Relaxed structures: In3Al2P3As2

Hydrostatic pressure was applied to In3Al2P3As2. The atoms and the lattice relaxed at each pressure.

In3Al2P3As2 (R3m), relaxed in LDA (VASP):
{"group": "R3m", "cell": {"a": 4.069, "c": 49.926}, "sites": [["Al", "3a", 0, 0, 0.0007], ["Al", "3a", 0, 0, 0.3986], ["As", "3a", 0, 0, 0.0497], ["As", "3a", 0, 0, 0.8484], ["In", "3a", 0, 0, 0.2017], ["In", "3a", 0, 0, 0.603], ["In", "3a", 0, 0, 0.7964], ["P", "3a", 0, 0, 0.252], ["P", "3a", 0, 0, 0.4456], ["P", "3a", 0, 0, 0.6539]]}

In3Al2P3As2 (R3m), relaxed in MS0 (VASP):
{"group": "R3m", "cell": {"a": 4.114, "c": 50.568}, "sites": [["Al", "3a", 0, 0, 0.001], ["Al", "3a", 0, 0, 0.3987], ["As", "3a", 0, 0, 0.0498], ["As", "3a", 0, 0, 0.8483], ["In", "3a", 0, 0, 0.2015], ["In", "3a", 0, 0, 0.6031], ["In", "3a", 0, 0, 0.7963], ["P", "3a", 0, 0, 0.252], ["P", "3a", 0, 0, 0.4453], ["P", "3a", 0, 0, 0.6541]]}

In3Al2P3As2 (R3m), relaxed in PBE0 (our DFT code):
{"group": "R3m", "cell": {"a": 4.104, "c": 50.411}, "sites": [["Al", "3a", 0, 0, 0.6014], ["Al", "3a", 0, 0, 0.9991], ["As", "3a", 0, 0, 0.1516], ["As", "3a", 0, 0, 0.9502], ["In", "3a", 0, 0, 0.2037], ["In", "3a", 0, 0, 0.3969], ["In", "3a", 0, 0, 0.7984], ["P", "3a", 0, 0, 0.3461], ["P", "3a", 0, 0, 0.5546], ["P", "3a", 0, 0, 0.748]]}

In3Al2P3As2 (R3m), at 1.5 GPa, relaxed in HSE06 (our DFT code):
{"group": "R3m", "cell": {"a": 4.079, "c": 50.124}, "sites": [["Al", "3a", 0, 0, 0.0009], ["Al", "3a", 0, 0, 0.3985], ["As", "3a", 0, 0, 0.0497], ["As", "3a", 0, 0, 0.8483], ["In", "3a", 0, 0, 0.2017], ["In", "3a", 0, 0, 0.6032], ["In", "3a", 0, 0, 0.7963], ["P", "3a", 0, 0, 0.2521], ["P", "3a", 0, 0, 0.4453], ["P", "3a", 0, 0, 0.654]]}

In3Al2P3As2 (R3m), at 1.5 GPa, relaxed in PBEsol (our DFT code):
{"group": "R3m", "cell": {"a": 4.067, "c": 49.939}, "sites": [["Al", "3a", 0, 0, 0.6016], ["Al", "3a", 0, 0, 0.9992], ["As", "3a", 0, 0, 0.1517], ["As", "3a", 0, 0, 0.9503], ["In", "3a", 0, 0, 0.2037], ["In", "3a", 0, 0, 0.3968], ["In", "3a", 0, 0, 0.7983], ["P", "3a", 0, 0, 0.3459], ["P", "3a", 0, 0, 0.5546], ["P", "3a", 0, 0, 0.7479]]}

In3Al2P3As2 (R3m), at 1.5 GPa, relaxed in LDA (VASP):
{"group": "R3m", "cell": {"a": 4.042, "c": 49.607}, "sites": [["Al", "3a", 0, 0, 0.6015], ["Al", "3a", 0, 0, 0.9993], ["As", "3a", 0, 0, 0.1516], ["As", "3a", 0, 0, 0.9503], ["In", "3a", 0, 0, 0.2036], ["In", "3a", 0, 0, 0.3969], ["In", "3a", 0, 0, 0.7983], ["P", "3a", 0, 0, 0.3461], ["P", "3a", 0, 0, 0.5545], ["P", "3a", 0, 0, 0.7479]]}

In3Al2P3As2 (R3m), at 1.5 GPa, relaxed in MS0 (VASP):
{"group": "R3m", "cell": {"a": 4.086, "c": 50.248}, "sites": [["Al", "3a", 0, 0, 0.6014], ["Al", "3a", 0, 0, 0.999], ["As", "3a", 0, 0, 0.1518], ["As", "3a", 0, 0, 0.9502], ["In", "3a", 0, 0, 0.2037], ["In", "3a", 0, 0, 0.3968], ["In", "3a", 0, 0, 0.7985], ["P", "3a", 0, 0, 0.3459], ["P", "3a", 0, 0, 0.5547], ["P", "3a", 0, 0, 0.748]]}

In3Al2P3As2 (R3m), at 1.5 GPa, relaxed in PBE0 (our DFT code):
{"group": "R3m", "cell": {"a": 4.076, "c": 50.091}, "sites": [["Al", "3a", 0, 0, 0.0009], ["Al", "3a", 0, 0, 0.3985], ["As", "3a", 0, 0, 0.0497], ["As", "3a", 0, 0, 0.8483], ["In", "3a", 0, 0, 0.2017], ["In", "3a", 0, 0, 0.6032], ["In", "3a", 0, 0, 0.7963], ["P", "3a", 0, 0, 0.2521], ["P", "3a", 0, 0, 0.4453], ["P", "3a", 0, 0, 0.654]]}

In3Al2P3As2 (R3m), at 3 GPa, relaxed in HSE06 (our DFT code):
{"group": "R3m", "cell": {"a": 4.054, "c": 49.828}, "sites": [["Al", "3a", 0, 0, 0.6016], ["Al", "3a", 0, 0, 0.9991], ["As", "3a", 0, 0, 0.1518], ["As", "3a", 0, 0, 0.9503], ["In", "3a", 0, 0, 0.2037], ["In", "3a", 0, 0, 0.3967], ["In", "3a", 0, 0, 0.7983], ["P", "3a", 0, 0, 0.3459], ["P", "3a", 0, 0, 0.5547], ["P", "3a", 0, 0, 0.7479]]}

In3Al2P3As2 (R3m), at 3 GPa, relaxed in PBEsol (our DFT code):
{"group": "R3m", "cell": {"a": 4.041, "c": 49.632}, "sites": [["Al", "3a", 0, 0, 0.0007], ["Al", "3a", 0, 0, 0.3984], ["As", "3a", 0, 0, 0.0497], ["As", "3a", 0, 0, 0.8482], ["In", "3a", 0, 0, 0.2018], ["In", "3a", 0, 0, 0.6033], ["In", "3a", 0, 0, 0.7963], ["P", "3a", 0, 0, 0.2521], ["P", "3a", 0, 0, 0.4453], ["P", "3a", 0, 0, 0.6542]]}

In3Al2P3As2 (R3m), at 3 GPa, relaxed in r2SCAN (our DFT code):
{"group": "R3m", "cell": {"a": 4.054, "c": 49.853}, "sites": [["Al", "3a", 0, 0, 0.0009], ["Al", "3a", 0, 0, 0.3984], ["As", "3a", 0, 0, 0.0497], ["As", "3a", 0, 0, 0.8482], ["In", "3a", 0, 0, 0.2017], ["In", "3a", 0, 0, 0.6033], ["In", "3a", 0, 0, 0.7963], ["P", "3a", 0, 0, 0.2521], ["P", "3a", 0, 0, 0.4452], ["P", "3a", 0, 0, 0.6542]]}

In3Al2P3As2 (R3m), at 3 GPa, relaxed in LDA (VASP):
{"group": "R3m", "cell": {"a": 4.017, "c": 49.316}, "sites": [["Al", "3a", 0, 0, 0.6016], ["Al", "3a", 0, 0, 0.9994], ["As", "3a", 0, 0, 0.1517], ["As", "3a", 0, 0, 0.9503], ["In", "3a", 0, 0, 0.2036], ["In", "3a", 0, 0, 0.3968], ["In", "3a", 0, 0, 0.7982], ["P", "3a", 0, 0, 0.346], ["P", "3a", 0, 0, 0.5545], ["P", "3a", 0, 0, 0.7479]]}

In3Al2P3As2 (R3m), at 3 GPa, relaxed in MS0 (VASP):
{"group": "R3m", "cell": {"a": 4.06, "c": 49.948}, "sites": [["Al", "3a", 0, 0, 0.0009], ["Al", "3a", 0, 0, 0.3986], ["As", "3a", 0, 0, 0.0498], ["As", "3a", 0, 0, 0.8482], ["In", "3a", 0, 0, 0.2015], ["In", "3a", 0, 0, 0.6033], ["In", "3a", 0, 0, 0.7963], ["P", "3a", 0, 0, 0.252], ["P", "3a", 0, 0, 0.4452], ["P", "3a", 0, 0, 0.6542]]}

In3Al2P3As2 (R3m), at 3 GPa, relaxed in PBE0 (our DFT code):
{"group": "R3m", "cell": {"a": 4.051, "c": 49.799}, "sites": [["Al", "3a", 0, 0, 0.6016], ["Al", "3a", 0, 0, 0.9991], ["As", "3a", 0, 0, 0.1517], ["As", "3a", 0, 0, 0.9503], ["In", "3a", 0, 0, 0.2037], ["In", "3a", 0, 0, 0.3968], ["In", "3a", 0, 0, 0.7983], ["P", "3a", 0, 0, 0.3459], ["P", "3a", 0, 0, 0.5547], ["P", "3a", 0, 0, 0.7479]]}

In3Al2P3As2 (R3m), at 6 GPa, relaxed in HSE06 (our DFT code):
{"group": "R3m", "cell": {"a": 4.008, "c": 49.301}, "sites": [["Al", "3a", 0, 0, 0.6017], ["Al", "3a", 0, 0, 0.9992], ["As", "3a", 0, 0, 0.1519], ["As", "3a", 0, 0, 0.9503], ["In", "3a", 0, 0, 0.2037], ["In", "3a", 0, 0, 0.3966], ["In", "3a", 0, 0, 0.7982], ["P", "3a", 0, 0, 0.3457], ["P", "3a", 0, 0, 0.5548], ["P", "3a", 0, 0, 0.7478]]}

In3Al2P3As2 (R3m), at 6 GPa, relaxed in PBEsol (our DFT code):
{"group": "R3m", "cell": {"a": 3.994, "c": 49.09}, "sites": [["Al", "3a", 0, 0, 0.0007], ["Al", "3a", 0, 0, 0.3982], ["As", "3a", 0, 0, 0.0496], ["As", "3a", 0, 0, 0.8481], ["In", "3a", 0, 0, 0.2019], ["In", "3a", 0, 0, 0.6035], ["In", "3a", 0, 0, 0.7963], ["P", "3a", 0, 0, 0.2522], ["P", "3a", 0, 0, 0.4452], ["P", "3a", 0, 0, 0.6543]]}

In3Al2P3As2 (R3m), at 6 GPa, relaxed in r2SCAN (our DFT code):
{"group": "R3m", "cell": {"a": 4.008, "c": 49.327}, "sites": [["Al", "3a", 0, 0, 0.6018], ["Al", "3a", 0, 0, 0.9991], ["As", "3a", 0, 0, 0.1519], ["As", "3a", 0, 0, 0.9503], ["In", "3a", 0, 0, 0.2037], ["In", "3a", 0, 0, 0.3965], ["In", "3a", 0, 0, 0.7982], ["P", "3a", 0, 0, 0.3457], ["P", "3a", 0, 0, 0.5549], ["P", "3a", 0, 0, 0.7479]]}

In3Al2P3As2 (R3m), at 6 GPa, relaxed in LDA (VASP):
{"group": "R3m", "cell": {"a": 3.973, "c": 48.795}, "sites": [["Al", "3a", 0, 0, 0.6017], ["Al", "3a", 0, 0, 0.9994], ["As", "3a", 0, 0, 0.1518], ["As", "3a", 0, 0, 0.9504], ["In", "3a", 0, 0, 0.2036], ["In", "3a", 0, 0, 0.3967], ["In", "3a", 0, 0, 0.7981], ["P", "3a", 0, 0, 0.3458], ["P", "3a", 0, 0, 0.5547], ["P", "3a", 0, 0, 0.7478]]}

In3Al2P3As2 (R3m), at 6 GPa, relaxed in MS0 (VASP):
{"group": "R3m", "cell": {"a": 4.014, "c": 49.432}, "sites": [["Al", "3a", 0, 0, 0.0009], ["Al", "3a", 0, 0, 0.3985], ["As", "3a", 0, 0, 0.0497], ["As", "3a", 0, 0, 0.8481], ["In", "3a", 0, 0, 0.2016], ["In", "3a", 0, 0, 0.6034], ["In", "3a", 0, 0, 0.7963], ["P", "3a", 0, 0, 0.252], ["P", "3a", 0, 0, 0.4452], ["P", "3a", 0, 0, 0.6543]]}

In3Al2P3As2 (R3m), at 6 GPa, relaxed in PBE0 (our DFT code):
{"group": "R3m", "cell": {"a": 4.006, "c": 49.278}, "sites": [["Al", "3a", 0, 0, 0.0008], ["Al", "3a", 0, 0, 0.3983], ["As", "3a", 0, 0, 0.0497], ["As", "3a", 0, 0, 0.8482], ["In", "3a", 0, 0, 0.2018], ["In", "3a", 0, 0, 0.6034], ["In", "3a", 0, 0, 0.7963], ["P", "3a", 0, 0, 0.2521], ["P", "3a", 0, 0, 0.4452], ["P", "3a", 0, 0, 0.6542]]}
